Relaxed structures: VOF3

Sheets with different numbers of (100) layers were taken from layered VOF3, stacked as in the bulk. Each sheet stands free in vacuum, and its atoms and in-plane lattice relaxed.

VOF3 (P21/c), relaxed in r2SCAN+D3(BJ):
{"group": "P2_1/c", "cell": {"a": 5.53, "b": 5.062, "c": 9.292, "beta": 90.97}, "sites": [["F", "4e", 0.0459, 0.7139, 0.7133], ["F", "4e", 0.1532, 0.1341, 0.5439], ["F", "4e", 0.4071, 0.0993, 0.3133], ["O", "4e", 0.2987, 0.6658, 0.4427], ["V", "4e", 0.1724, 0.589, 0.8766]]}

VOF3 (P21/c), relaxed in rVV10:
{"group": "P2_1/c", "cell": {"a": 5.54, "b": 5.123, "c": 9.422, "beta": 90.74}, "sites": [["F", "4e", 0.0473, 0.7111, 0.7132], ["F", "4e", 0.1553, 0.1341, 0.5436], ["F", "4e", 0.4133, 0.0977, 0.3139], ["O", "4e", 0.3013, 0.6616, 0.4424], ["V", "4e", 0.1752, 0.5911, 0.8767]]}

A sheet of VOF3 (P21/c), 1 layer, relaxed in r2SCAN+D3(BJ):
20
Lattice="9.222 0 0 0 4.7057 0 0 0 17.586" pbc="T T F"
F 2.718 0.833 6.73
F 7.329 1.52 6.73
O 4.297 3.512 6.677
O 8.908 3.546 6.677
V 8.134 2.684 7.704
V 3.523 4.374 7.704
F 4.856 0.959 8.2
F 0.245 1.394 8.2
F 2.166 3.332 8.166
F 6.777 3.726 8.166
F 2.445 0.979 9.42
F 7.056 1.373 9.42
F 8.977 3.312 9.386
F 4.366 3.747 9.386
V 5.699 0.331 9.882
V 1.088 2.022 9.882
O 0.314 1.159 10.909
O 4.925 1.193 10.909
F 1.893 3.186 10.856
F 6.504 3.872 10.856

A sheet of VOF3 (P21/c), 1 layer, relaxed in rVV10:
20
Lattice="9.3527 0 0 0 4.7425 0 0 0 17.586" pbc="T T F"
O 4.37 3.534 6.636
O 9.046 3.579 6.636
F 2.777 0.861 6.693
F 7.453 1.511 6.693
V 8.26 2.702 7.675
V 3.584 4.412 7.675
F 2.199 3.374 8.135
F 6.876 3.74 8.135
F 4.93 0.975 8.196
F 0.254 1.397 8.196
F 9.099 3.346 9.39
F 4.423 3.768 9.39
F 2.477 1.002 9.451
F 7.153 1.369 9.451
V 5.769 0.331 9.911
V 1.093 2.041 9.911
O 0.306 1.163 10.95
O 4.983 1.208 10.95
F 1.9 3.232 10.893
F 6.576 3.882 10.893

A sheet of VOF3 (P21/c), 2 layers, relaxed in r2SCAN+D3(BJ):
40
Lattice="9.2477 0 0 0 5.0201 0 0 0 23.1153" pbc="T T F"
F 2.814 0.58 6.53
F 7.438 1.931 6.53
O 4.034 3.393 7.034
O 8.658 4.137 7.034
V 8.077 2.913 7.782
V 3.453 4.617 7.782
F 5.017 0.697 7.929
F 0.393 1.813 7.929
F 6.573 3.558 8.482
F 1.949 3.972 8.482
F 7.288 1.044 9.053
F 2.664 1.466 9.053
F 8.841 3.211 9.586
F 4.217 4.319 9.586
V 5.776 0.409 9.737
V 1.152 2.101 9.737
O 0.556 0.869 10.458
O 5.18 1.642 10.458
F 1.75 3.08 11.019
F 6.374 4.45 11.019
F 2.941 0.57 12.096
F 7.565 1.94 12.096
O 4.135 3.379 12.658
O 8.759 4.152 12.658
V 8.164 2.919 13.378
V 3.54 4.611 13.378
F 5.099 0.701 13.529
F 0.475 1.809 13.529
F 6.651 3.554 14.062
F 2.027 3.976 14.062
F 7.366 1.048 14.633
F 2.742 1.462 14.633
F 8.922 3.207 15.186
F 4.299 4.323 15.186
V 5.862 0.403 15.333
V 1.239 2.107 15.333
O 0.657 0.883 16.082
O 5.281 1.627 16.082
F 1.878 3.09 16.586
F 6.502 4.441 16.586

A sheet of VOF3 (P21/c), 2 layers, relaxed in rVV10:
40
Lattice="9.3641 0 0 0 5.0795 0 0 0 23.1153" pbc="T T F"
F 2.858 0.58 6.474
F 7.54 1.96 6.474
O 4.083 3.413 7.002
O 8.765 4.206 7.002
V 8.181 2.954 7.749
V 3.499 4.666 7.749
F 5.083 0.703 7.9
F 0.401 1.837 7.9
F 6.653 3.581 8.461
F 1.971 4.038 8.461
F 7.382 1.037 9.048
F 2.7 1.503 9.048
F 8.949 3.247 9.587
F 4.267 4.373 9.587
V 5.844 0.422 9.744
V 1.162 2.118 9.744
O 0.563 0.859 10.463
O 5.245 1.681 10.463
F 1.762 3.109 11.048
F 6.444 4.51 11.048
F 2.988 0.569 12.067
F 7.671 1.97 12.067
O 4.188 3.398 12.653
O 8.87 4.221 12.653
V 8.27 2.961 13.372
V 3.588 4.658 13.372
F 5.165 0.707 13.528
F 0.483 1.833 13.528
F 6.733 3.577 14.067
F 2.051 4.043 14.067
F 7.462 1.042 14.654
F 2.78 1.498 14.654
F 9.032 3.242 15.215
F 4.35 4.377 15.215
V 5.934 0.414 15.367
V 1.252 2.126 15.367
O 0.667 0.873 16.113
O 5.349 1.667 16.113
F 1.892 3.12 16.642
F 6.574 4.5 16.642
